Relaxed structures: Sn3GeO8

In Sn3GeO8, one O atom in 16 (site 1 of 4) was replaced by F or P. All runs used one cell of 24 atoms, in which the atoms and the lattice relaxed.

F substituting for O (site 1 of 4) in Sn3GeO8 (Pmmm), 1 in 16, relaxed in r2SCAN (VASP):
24
Lattice="0 -6.3202 0 6.6738 0 0.0546 -0.0552 3.1601 6.7466" pbc="T T T"
Sn 3.337 -4.732 0.036
Sn 3.337 -1.588 0.036
Ge -0.001 -3.16 0.14
O 3.326 -3.16 1.376
O 3.326 0 1.352
O -0.016 -3.16 1.978
O -0.016 0 2.008
Sn -0.027 -4.712 3.288
Sn -0.027 -1.608 3.288
Sn 3.309 -3.16 3.433
O 1.993 -1.572 3.419
O 4.625 -1.572 3.441
Sn 3.309 0 3.403
O 1.993 1.572 3.419
O 4.625 1.572 3.441
O -0.039 -3.16 4.705
F -0.039 0 4.733
O 3.292 -3.16 5.476
O 3.292 0 5.458
Ge -0.055 -3.16 6.675
O 1.155 -1.548 6.742
O 1.155 1.548 6.742
O 5.408 -1.548 6.777
O 5.408 1.548 6.777

F substituting for O (site 1 of 4) in Sn3GeO8 (Pmmm), 1 in 16, relaxed in PBE (VASP):
24
Lattice="0 -6.3873 0 6.7685 0 0.0554 -0.0561 3.1936 6.8508" pbc="T T T"
Sn 3.384 -4.782 0.037
Sn 3.384 -1.605 0.037
Ge -0.001 -3.194 0.151
O 3.373 -3.194 1.392
O 3.373 0 1.368
O -0.016 -3.194 2.013
O -0.017 0 2.055
Sn -0.027 -4.762 3.337
Sn -0.027 -1.625 3.337
Sn 3.356 -3.194 3.485
O 2.025 -1.59 3.47
O 4.687 -1.59 3.491
Sn 3.356 0 3.454
O 2.025 1.59 3.47
O 4.687 1.59 3.491
O -0.039 -3.194 4.764
F -0.039 0 4.802
O 3.339 0 5.546
O 3.339 -3.194 5.563
Ge -0.055 -3.194 6.772
O 1.168 -1.567 6.849
O 1.168 1.567 6.849
O 5.489 -1.567 6.885
O 5.489 1.567 6.885

P substituting for O (site 1 of 4) in Sn3GeO8 (Pmmm), 1 in 16, spin-polarized, relaxed in r2SCAN (VASP):
24
Lattice="0 -6.4867 0 6.7725 0 -0.0529 -0.1646 3.2434 6.656" pbc="T T T"
Ge 0.162 -6.482 0.001
O 5.39 -4.857 0.041
O 5.39 -1.62 0.041
O 1.257 -5.02 0.061
O 1.257 -1.457 0.061
Ge 6.19 -3.238 0.204
O 3.405 -3.238 1.209
O 3.412 0.005 1.25
O 6.65 -3.238 1.946
O 6.673 0.005 1.863
O 2.03 -4.821 3.158
O 2.03 -1.656 3.158
Sn 3.308 0.005 3.25
Sn -0.068 -4.836 3.303
Sn 3.345 -3.238 3.268
Sn -0.068 -1.641 3.303
O 4.632 -1.605 3.299
O 4.632 1.615 3.299
O 6.61 -3.238 4.672
P 0.38 0.005 5.024
O 3.241 -3.238 5.304
O 3.165 0.005 5.309
Sn 3.127 -1.649 6.624
Sn 3.127 1.659 6.624

P substituting for O (site 1 of 4) in Sn3GeO8 (Pmmm), 1 in 16, spin-polarized, relaxed in PBE (VASP):
24
Lattice="0 -6.581 0 6.8991 0 -0.0558 -0.17 3.2905 6.7226" pbc="T T T"
O 1.295 -5.075 0.022
O 5.474 -4.906 0.027
O 5.474 -1.665 0.027
O 1.295 -1.496 0.022
Ge 6.264 -3.285 0.213
O 3.465 -3.285 1.219
O 3.457 0.005 1.256
O 6.818 0.005 1.856
O 6.764 -3.285 1.978
O 2.068 -4.89 3.2
O 2.068 -1.681 3.2
Sn 3.402 -3.285 3.303
O 4.709 -1.621 3.335
Sn 3.36 0.005 3.279
O 4.709 1.631 3.335
Sn -0.078 -4.915 3.351
Sn -0.078 -1.656 3.351
O 6.72 -3.285 4.726
P 0.443 0.005 5.118
O 3.312 -3.285 5.363
O 3.178 0.005 5.361
Ge 0.057 -3.285 6.71
Sn 3.195 -1.672 6.688
Sn 3.195 1.682 6.688
